Relaxed structures: SnSi3Ge4

The Si and Sn atoms of SnSi3Ge4 were arranged in different patterns on the sites that they share. All patterns used one cell of 16 atoms with 8 of these sites, and the atoms and the lattice relaxed.

SnSi3Ge4 (P1), Cm order with 42% unlike pairs, relaxed in r2SCAN (VASP):
16
Lattice="-4.2546 2.0013 -6.1314 7.4846 2.001 -0.0043 0 -8.004 0.0004" pbc="T T T"
Ge -0.892 -4.003 -5.7
Ge -0.892 -0.001 -5.7
Ge 2.863 -2 -5.149
Ge 2.863 2.002 -5.15
Sn 1.413 -4.001 -4.5
Sn 1.413 0.001 -4.5
Si -2.546 -4.003 -3.937
Si -2.546 -0.001 -3.937
Ge 5.096 -4.003 -2.531
Ge 5.096 -0.001 -2.532
Ge 1.027 -4.001 -1.947
Ge 1.027 0.001 -1.947
Si -0.198 -6.002 -1.381
Si -0.198 -2 -1.381
Si 3.222 -4.003 -0.926
Si 3.222 -0.001 -0.926

SnSi3Ge4 (P1), Cm order with 42% unlike pairs, relaxed in PBE (VASP):
16
Lattice="-4.2885 2.0235 -6.1931 7.5584 2.0232 -0.0142 -0.0003 -8.0918 0.001" pbc="T T T"
Ge -0.898 -4.046 -5.763
Ge -0.898 0 -5.763
Ge 2.904 -2.02 -5.212
Ge 2.904 2.026 -5.212
Sn 1.434 -4.043 -4.551
Sn 1.434 0.003 -4.552
Si -2.56 -4.046 -3.975
Si -2.56 0 -3.975
Ge 5.147 -4.045 -2.564
Ge 5.147 0.001 -2.564
Ge 1.036 -4.047 -1.969
Ge 1.036 -0.001 -1.97
Si -0.199 -6.069 -1.394
Si -0.199 -2.023 -1.394
Si 3.253 -4.047 -0.941
Si 3.253 -0.001 -0.941

SnSi3Ge4 (Cm), Cm order with 46% unlike pairs, relaxed in r2SCAN (VASP):
{"group": "Cm", "cell": {"a": 13.227, "b": 8.001, "c": 9.577, "beta": 133.57}, "sites": [["Ge", "2a", 0.0912, 0, 0.1707], ["Ge", "2a", 0.1023, 0.5, 0.185], ["Ge", "2a", 0.1563, 0, 0.8164], ["Ge", "2a", 0.1852, 0.5, 0.8359], ["Ge", "4b", 0.3288, 0.2596, 0.6592], ["Ge", "4b", 0.4218, 0.2628, 0.3441], ["Si", "2a", 0.4061, 0.5, 0.1734], ["Si", "2a", 0.4775, 0.5, 0.8302], ["Si", "4b", 0.1491, 0.2482, 0.6653], ["Si", "4b", 0.2361, 0.2516, 0.3385], ["Sn", "2a", 0.3981, 0, 0.1679], ["Sn", "2a", 0.4878, 0, 0.8335]]}

SnSi3Ge4 (Cm), Cm order with 46% unlike pairs, relaxed in PBE (VASP):
{"group": "Cm", "cell": {"a": 13.347, "b": 8.088, "c": 9.672, "beta": 133.51}, "sites": [["Ge", "2a", 0.3195, 0.5, 0.1642], ["Ge", "2a", 0.3493, 0, 0.1844], ["Ge", "2a", 0.4025, 0.5, 0.8145], ["Ge", "2a", 0.4134, 0, 0.8289], ["Ge", "4b", 0.0834, 0.2632, 0.656], ["Ge", "4b", 0.1763, 0.2598, 0.3406], ["Si", "2a", 0.0278, 0.5, 0.1698], ["Si", "2a", 0.0989, 0.5, 0.8265], ["Si", "4b", 0.2689, 0.2518, 0.6612], ["Si", "4b", 0.3563, 0.2481, 0.335], ["Sn", "2a", 0.0172, 0, 0.1663], ["Sn", "2a", 0.1075, 0, 0.8324]]}

SnSi3Ge4 (Pm), relaxed in r2SCAN (VASP):
{"group": "Pm", "cell": {"a": 6.616, "b": 3.995, "c": 6.945, "beta": 90.0}, "sites": [["Ge", "1a", 0.0269, 0, 0.3366], ["Ge", "1a", 0.4943, 0, 0.6867], ["Ge", "1b", 0.4908, 0.5, 0.1479], ["Ge", "1b", 0.9959, 0.5, 0.8348], ["Si", "1a", 0.1272, 0, 0.674], ["Si", "1b", 0.1294, 0.5, 0.1634], ["Si", "1b", 0.626, 0.5, 0.8341], ["Sn", "1a", 0.6309, 0, 0.336]]}

SnSi3Ge4 (Pm), relaxed in PBE (VASP):
{"group": "Pm", "cell": {"a": 6.674, "b": 4.037, "c": 7.031, "beta": 90.0}, "sites": [["Ge", "1a", 0.4908, 0, 0.8529], ["Ge", "1a", 0.9959, 0, 0.1652], ["Ge", "1b", 0.0279, 0.5, 0.6631], ["Ge", "1b", 0.4941, 0.5, 0.3129], ["Si", "1a", 0.129, 0, 0.837], ["Si", "1a", 0.626, 0, 0.1658], ["Si", "1b", 0.1268, 0.5, 0.3259], ["Sn", "1b", 0.6309, 0.5, 0.6635]]}

SnSi3Ge4 (Cc), relaxed in r2SCAN (VASP):
{"group": "Cc", "cell": {"a": 8.003, "b": 13.882, "c": 7.713, "beta": 121.06}, "sites": [["Ge", "4a", 0.0999, 0.0478, 0.9774], ["Ge", "4a", 0.1357, 0.4538, 0.5024], ["Ge", "4a", 0.3697, 0.2907, 0.9967], ["Ge", "4a", 0.3827, 0.2169, 0.5144], ["Si", "4a", 0.0536, 0.2104, 0.8659], ["Si", "4a", 0.067, 0.2901, 0.3818], ["Si", "4a", 0.3086, 0.4581, 0.8716], ["Sn", "4a", 0.3084, 0.0441, 0.3684]]}

SnSi3Ge4 (Cc), relaxed in PBE (VASP):
{"group": "Cc", "cell": {"a": 8.09, "b": 14.045, "c": 7.782, "beta": 121.09}, "sites": [["Ge", "4a", 0.099, 0.048, 0.9768], ["Ge", "4a", 0.1357, 0.4537, 0.5019], ["Ge", "4a", 0.3694, 0.2906, 0.9962], ["Ge", "4a", 0.3832, 0.2172, 0.515], ["Si", "4a", 0.0535, 0.2104, 0.8658], ["Si", "4a", 0.0678, 0.2901, 0.3826], ["Si", "4a", 0.3086, 0.4579, 0.8716], ["Sn", "4a", 0.3084, 0.0443, 0.3688]]}
